Relaxed structures: Ag2O3

In Ag2O3, a fraction x of the O atoms was replaced by S. Every composition used one cell of 10 atoms with 6 of these sites, and the atoms and the lattice relaxed.

Ag2O3 (Fdd2), relaxed in vdW-DF2 (SIESTA):
{"group": "Fdd2", "cell": {"a": 11.028, "b": 13.508, "c": 3.768}, "sites": [["Ag", "16b", 0.1172, 0.2019, 0.0032], ["O", "8a", 0, 0, 0.0985], ["O", "16b", 0.0163, 0.3323, 0.108]]}

Ag2SO2 (Fdd2), relaxed in PBEsol (our DFT code):
{"group": "Fdd2", "cell": {"a": 10.795, "b": 12.863, "c": 4.122}, "sites": [["Ag", "16b", 0.1105, 0.2995, 0.5133], ["O", "16b", 0.0163, 0.1689, 0.3905], ["S", "8a", 0, 0, 0.8716]]}

Ag2SO2 (Fdd2), relaxed in vdW-DF2 (SIESTA) (doubtful: it relaxed to a cell whose proportions differ from the given one's by over 8%):
{"group": "Fdd2", "cell": {"a": 11.547, "b": 13.633, "c": 4.192}, "sites": [["Ag", "16b", 0.108, 0.301, 0.5111], ["O", "16b", 0.0183, 0.1679, 0.3981], ["S", "8a", 0, 0, 0.8608]]}

Ag4S3O3 (P1), relaxed in PBEsol (our DFT code):
10
Lattice="-0.0384 -0.1268 4.0916 -5.5731 -0.0276 -1.9923 -0.0911 -7.0053 -1.835" pbc="T T T"
Ag -4.364 -6.358 -2.865
O -5.456 -4.661 -2.531
Ag -4.223 -3.029 -2.082
S -2.914 -1.255 -1.309
S -2.899 -5.713 -1.144
S -5.613 -2.422 -0.316
O -2.736 -3.764 0.826
Ag -1.486 -0.635 1.08
O -0.293 -7.056 1.983
Ag -1.328 -4.31 2.119

Ag4S5O (C2), relaxed in PBEsol (our DFT code):
{"group": "C2", "cell": {"a": 11.729, "b": 4.217, "c": 9.422, "beta": 127.69}, "sites": [["Ag", "4c", 0.0823, 0.0099, 0.4154], ["Ag", "4c", 0.1821, 0.7655, 0.0967], ["O", "2b", 0, 0.3068, 0.5], ["S", "2a", 0, 0.1459, 0], ["S", "4c", 0.1551, 0.8346, 0.8234], ["S", "4c", 0.1735, 0.6094, 0.3328]]}

Ag4S5O (C2), relaxed in vdW-DF2 (SIESTA) (doubtful: it relaxed to a cell whose proportions differ from the given one's by over 8%):
{"group": "C2", "cell": {"a": 12.597, "b": 4.363, "c": 10.033, "beta": 128.31}, "sites": [["Ag", "4c", 0.0821, 0.0015, 0.4173], ["Ag", "4c", 0.1853, 0.7777, 0.1013], ["O", "2b", 0, 0.3015, 0.5], ["S", "2a", 0, 0.1585, 0], ["S", "4c", 0.1544, 0.838, 0.8254], ["S", "4c", 0.1731, 0.5986, 0.3311]]}

Ag2S3 (Fdd2), relaxed in r2SCAN (our DFT code):
{"group": "Fdd2", "cell": {"a": 11.535, "b": 14.258, "c": 5.064}, "sites": [["Ag", "16b", 0.1171, 0.2029, 0.0034], ["S", "8a", 0, 0, 0.0891], ["S", "16b", 0.0035, 0.166, 0.6124]]}

Ag2S3 (Fdd2), relaxed in PBEsol (our DFT code):
{"group": "Fdd2", "cell": {"a": 11.01, "b": 13.789, "c": 5.195}, "sites": [["Ag", "16b", 0.1182, 0.2981, 0.4964], ["S", "8a", 0, 0, 0.905], ["S", "16b", 0.0127, 0.3329, 0.8907]]}
